Crystal record: Ni2CuSn (R3m)

The starting structure is that of Ni3Sn (Fm-3m), with 1/3 of the Ni replaced by Cu in one ordered arrangement.

How was it computed?
We optimised the atoms and lattice with plane-wave PBEsol in VASP, keeping the symmetry. For comparison we relaxed it with the machine-learned potential SevenNet-0.

Computing times, on virtual CPUs of a shared server
Method | k-points | One run
PBEsol (VASP) | 11×11×11 | 3.4 min on 6 CPUs
SevenNet-0 | n/a | under 1 s on 1 CPU
One run is the wall time to compute the 8-atom cell from scratch, at fixed geometry with those k-points, plus any analysis of its bands, orbitals and charges, which differs between methods.

A machine-learned potential finds that this structure, once disturbed, distorts and gains at least 11 meV per atom. The density of states is a broadened average over interpolated bands, and can be 20% or more from the value at the Fermi level itself. The properties listed below are for a state with no moment on Ni.

Where are the atoms?
data_Ni2CuSn
_symmetry_space_group_name_H-M 'R3m'
_symmetry_Int_Tables_number 160
_cell_length_a 4.161
_cell_length_b 4.161
_cell_length_c 20.582
_cell_angle_alpha 90
_cell_angle_beta 90
_cell_angle_gamma 120
loop_
_atom_site_label
_atom_site_fract_x
_atom_site_fract_y
_atom_site_fract_z
Ni1 0 0 0.2494
Ni2 0 0 0.1237
Ni3 0 0 0.3756
Ni4 0 0 0.6254
Cu1 0 0 0.7498
Cu2 0 0 0.8759
Sn1 0 0 0
Sn2 0 0 0.5002

What is known of its stability?
At 0 K, SevenNet-0 finds it unstable, with imaginary vibration at the zone centre (down to 26i cm⁻¹).

What does the calculation predict?
Method | Formation energy (eV/atom) | Volume per atom (Å³) | Density of states at E_F (states/eV per atom)
PBEsol | −0.138 | 12.86 | 0.49
SevenNet-0 | −0.107 | 13.38 | n/a

It has no band gap in PBEsol, and the states at the Fermi level are mainly Ni d.